Relaxed structures: CdHgSSe

Films of CdHgSSe with (11-20) faces were cut to different thicknesses. Each has the bulk's composition, and bare surfaces. Indices refer to the conventional cell of the ordered crystal (P3m1). The in-plane lattice was held at the bulk's, and all atoms relaxed.

CdHgSSe (P3m1), relaxed in LDA (Quantum ESPRESSO):
{"group": "P3m1", "cell": {"a": 4.181, "c": 6.849}, "sites": [["Cd", "1c", "2/3", "1/3", 0.9885], ["Hg", "1a", 0, 0, 0.5137], ["S", "1a", 0, 0, 0.8811], ["Se", "1c", "2/3", "1/3", 0.3707]]}

The (11-20) surface of CdHgSSe (P3m1), 4.2 Å film, relaxed in LDA (Quantum ESPRESSO):
8
Lattice="6.8485 0 0 0 7.2421 0 0 0 15.0947" pbc="T T F"
Se 4.403 5.952 6.189
S 0.973 3.717 6.418
Cd 6.736 5.761 7.199
Hg 3.269 3.882 7.269
Hg 3.269 0.261 7.825
Cd 6.736 2.14 7.896
S 0.973 0.096 8.676
Se 4.403 2.331 8.906

The (11-20) surface of CdHgSSe (P3m1), 6.3 Å film, relaxed in LDA (Quantum ESPRESSO):
12
Lattice="6.8485 0 0 0 7.2421 0 0 0 17.1895" pbc="T T F"
Se 4.348 6.257 6.268
S 0.881 3.452 6.461
Hg 3.176 4.098 6.889
Cd 6.699 5.595 6.96
Cd 0.192 2.329 8.595
Se 4.385 2.469 8.595
S 0.948 7.147 8.595
Hg 3.564 7.187 8.595
Cd 6.699 5.595 10.229
Hg 3.176 4.098 10.3
S 0.881 3.452 10.729
Se 4.348 6.257 10.921

The (11-20) surface of CdHgSSe (P3m1), 8.4 Å film, relaxed in LDA (Quantum ESPRESSO):
16
Lattice="6.8485 0 0 0 7.2421 0 0 0 19.2842" pbc="T T F"
Se 4.341 6.172 6.178
S 0.871 3.539 6.487
Hg 3.185 4.067 7.012
Cd 6.652 5.641 7.088
Hg 3.455 7.206 8.384
Cd 0.146 2.365 8.537
S 0.909 7.205 8.647
Se 4.355 2.43 8.664
S 0.909 3.584 10.638
Se 4.355 6.051 10.62
Cd 0.146 5.986 10.748
Hg 3.455 3.585 10.901
Cd 6.652 2.02 12.197
Hg 3.185 0.446 12.272
S 0.871 7.16 12.797
Se 4.341 2.551 13.106
